Relaxed structures: CdSnGe2Te2

Sheets with different numbers of (0001) layers were taken from layered CdSnGe2Te2, stacked as in the bulk. Each sheet stands free in vacuum, and its atoms and in-plane lattice relaxed.

A sheet of CdSnGe2Te2 (R3m), 1 layer, relaxed in PBE+D3(BJ) (VASP):
6
Lattice="4.1527 0 0 -2.0764 3.5964 0 0 0 22.1476" pbc="T T F"
Te 0 0 6.399
Sn 2.076 1.199 8.074
Ge 2.076 1.199 10.871
Ge 0 2.398 11.612
Cd 0 2.398 14.28
Te 0 0 15.716

A sheet of CdSnGe2Te2 (R3m), 2 layers, relaxed in PBE+D3(BJ) (VASP):
12
Lattice="4.1645 0 0 -2.0823 3.6066 0 0 0 34.0265" pbc="T T F"
Te 0 0 6.33
Sn 2.082 1.202 8.006
Ge 2.082 1.202 10.827
Ge 0 2.404 11.57
Cd 0 2.404 14.214
Te 0 0 15.643
Te 0 2.404 18.413
Sn 0 0 20.053
Ge 0 0 22.778
Ge 2.082 1.202 23.531
Cd 2.082 1.202 26.189
Te 0 2.404 27.626
